Relaxed structures: Hf6Al2N

Films of Hf6Al2N with (111) faces were cut to different thicknesses. Each has the bulk's composition, and bare surfaces. Indices refer to the conventional cell of the ordered crystal (Fm-3m). The in-plane lattice was held at the bulk's, and all atoms relaxed.

Hf6Al2N (Fm-3m), relaxed in PBEsol:
{"group": "Fm-3m", "cell": {"a": 8.682}, "sites": [["Al", "8c", 0.25, 0.25, 0.25], ["Hf", "24e", 0, 0, 0.2549], ["N", "4a", 0, 0, 0]]}

The (111) surface of Hf6Al2N (Fm-3m), 5.0 Å film, relaxed in r2SCAN:
9
Lattice="6.1801 0 0 -3.09 5.3521 0 0 0 15.5554" pbc="T T F"
Hf -1.526 2.687 6.5
Hf 1.526 2.687 6.5
Hf 0 5.33 6.5
Al 0 0 6.646
N 0 3.568 7.778
Al 3.09 1.784 8.909
Hf 0 1.806 9.055
Hf -1.526 4.449 9.055
Hf 1.526 4.449 9.055

The (111) surface of Hf6Al2N (Fm-3m), 5.0 Å film, relaxed in PBEsol:
9
Lattice="6.1393 0 0 -3.0696 5.3168 0 0 0 15.5554" pbc="T T F"
Hf -1.518 2.668 6.513
Hf 1.518 2.668 6.513
Hf 0 5.297 6.513
Al 0 0 6.657
N 0 3.545 7.778
Al 3.07 1.772 8.898
Hf 0 1.792 9.043
Hf -1.518 4.421 9.043
Hf 1.518 4.421 9.043

The (111) surface of Hf6Al2N (Fm-3m), 10.0 Å film, relaxed in r2SCAN:
18
Lattice="6.1801 0 0 -3.09 5.3521 0 0 0 20.5681" pbc="T T F"
Al 0 0 6.492
Hf -1.532 2.683 6.483
Hf 1.532 2.683 6.483
Hf 0 5.337 6.483
N 0 3.568 7.744
Al 3.09 1.784 8.967
Hf 0 1.757 9.058
Hf -1.569 4.474 9.058
Hf 1.569 4.474 9.058
Hf 1.521 0.878 11.51
Hf 4.659 0.878 11.51
Hf 3.09 3.596 11.51
Al 0 3.568 11.601
N 3.09 1.784 12.824
Al 0 0 14.076
Hf 3.09 0.015 14.085
Hf 1.558 2.669 14.085
Hf 4.622 2.669 14.085

The (111) surface of Hf6Al2N (Fm-3m), 10.0 Å film, relaxed in PBEsol:
18
Lattice="6.1393 0 0 -3.0696 5.3168 0 0 0 20.5681" pbc="T T F"
Al 0 0 6.526
Hf -1.529 2.662 6.514
Hf 1.529 2.662 6.514
Hf 0 5.31 6.514
N 0 3.545 7.76
Al 3.07 1.772 8.965
Hf 0 1.749 9.066
Hf -1.555 4.442 9.066
Hf 1.555 4.442 9.066
Hf 1.515 0.875 11.502
Hf 4.625 0.875 11.502
Hf 3.07 3.568 11.502
Al 0 3.545 11.603
N 3.07 1.772 12.808
Al 0 0 14.042
Hf 3.07 0.007 14.054
Hf 1.541 2.655 14.054
Hf 4.598 2.655 14.054

The (111) surface of Hf6Al2N (Fm-3m), 15.0 Å film, relaxed in r2SCAN:
27
Lattice="6.1801 0 0 -3.09 5.3521 0 0 0 25.5808" pbc="T T F"
Al 0 0 6.485
Hf -1.533 2.683 6.466
Hf 1.533 2.683 6.466
Hf 0 5.338 6.466
N 0 3.568 7.732
Hf 0 1.75 9.036
Al 3.09 1.784 8.963
Hf -1.574 4.477 9.036
Hf 1.574 4.477 9.036
Hf 1.512 0.873 11.505
Hf 4.668 0.873 11.505
Al 0 3.568 11.539
Hf 3.09 3.606 11.505
N 3.09 1.784 12.79
Al 0 0 14.042
Hf -1.512 2.695 14.076
Hf 1.512 2.695 14.076
Hf 0 5.314 14.076
Hf 0 1.818 16.545
Hf -1.516 4.443 16.545
Hf 1.516 4.443 16.545
Al 3.09 1.784 16.618
N 0 0 17.849
Hf 1.533 0.885 19.115
Hf 4.647 0.885 19.115
Al 0 3.568 19.096
Hf 3.09 3.582 19.115

The (111) surface of Hf6Al2N (Fm-3m), 15.0 Å film, relaxed in PBEsol:
27
Lattice="6.1393 0 0 -3.0696 5.3168 0 0 0 25.5808" pbc="T T F"
Al 0 0 6.531
Hf -1.529 2.662 6.512
Hf 1.529 2.662 6.512
Hf 0 5.31 6.512
N 0 3.545 7.761
Al 3.07 1.772 8.979
Hf 0 1.743 9.06
Hf -1.561 4.446 9.06
Hf 1.561 4.446 9.06
Hf 1.506 0.869 11.509
Hf 4.633 0.869 11.509
Hf 3.07 3.578 11.509
Al 0 3.545 11.551
N 3.07 1.772 12.79
Al 0 0 14.03
Hf -1.506 2.675 14.072
Hf 1.506 2.675 14.072
Hf 0 5.283 14.072
Hf 0 1.802 16.521
Hf -1.509 4.416 16.521
Hf 1.509 4.416 16.521
Al 3.07 1.772 16.602
N 0 0 17.82
Al 0 3.545 19.05
Hf 1.529 0.883 19.069
Hf 4.61 0.883 19.069
Hf 3.07 3.551 19.069

The (111) surface of Hf6Al2N (Fm-3m), 20.1 Å film, relaxed in r2SCAN:
36
Lattice="6.1801 0 0 -3.09 5.3521 0 0 0 30.5935" pbc="T T F"
Hf -1.533 2.683 6.448
Hf 1.533 2.683 6.448
Hf 0 5.338 6.448
Al 0 0 6.465
N 0 3.568 7.713
Al 3.09 1.784 8.944
Hf 0 1.751 9.019
Hf -1.573 4.476 9.019
Hf 1.573 4.476 9.019
Hf 1.516 0.875 11.485
Hf 4.664 0.875 11.485
Al 0 3.568 11.525
Hf 3.09 3.601 11.485
N 3.09 1.784 12.779
Al 0 0 14.036
Hf -1.51 2.696 14.056
Hf 1.51 2.696 14.056
Hf 0 5.311 14.056
Hf 0 1.825 16.537
Hf -1.51 4.44 16.537
Hf 1.51 4.44 16.537
Al 3.09 1.784 16.558
N 0 0 17.815
Hf 1.574 0.909 19.109
Hf 4.606 0.909 19.109
Hf 3.09 3.535 19.109
Al 0 3.568 19.069
Al 0 0 21.65
Hf 3.09 0.033 21.574
Hf 1.573 2.66 21.574
Hf 4.607 2.66 21.574
N 0 3.568 22.88
Hf 0 1.798 24.145
Al 3.09 1.784 24.129
Hf -1.533 4.453 24.145
Hf 1.533 4.453 24.145

The (111) surface of Hf6Al2N (Fm-3m), 20.1 Å film, relaxed in PBEsol:
36
Lattice="6.1393 0 0 -3.0696 5.3168 0 0 0 30.5935" pbc="T T F"
Al 0 0 6.529
Hf -1.53 2.661 6.512
Hf 1.53 2.661 6.512
Hf 0 5.311 6.512
N 0 3.545 7.76
Al 3.07 1.772 8.977
Hf 0 1.744 9.059
Hf -1.559 4.445 9.059
Hf 1.559 4.445 9.059
Hf 1.509 0.871 11.507
Hf 4.631 0.871 11.507
Hf 3.07 3.575 11.507
Al 0 3.545 11.552
N 3.07 1.772 12.793
Al 0 0 14.042
Hf -1.502 2.677 14.066
Hf 1.502 2.677 14.066
Hf 0 5.279 14.066
Hf 0 1.81 16.527
Hf -1.502 4.412 16.527
Hf 1.502 4.412 16.527
Al 3.07 1.772 16.552
N 0 0 17.801
Al 0 3.545 19.041
Hf 1.561 0.901 19.086
Hf 4.578 0.901 19.086
Hf 3.07 3.514 19.086
Hf 3.07 0.028 21.534
Hf 1.559 2.644 21.534
Hf 4.58 2.644 21.534
Al 0 0 21.616
N 0 3.545 22.834
Hf 0 1.778 24.081
Al 3.07 1.772 24.065
Hf -1.53 4.428 24.081
Hf 1.53 4.428 24.081
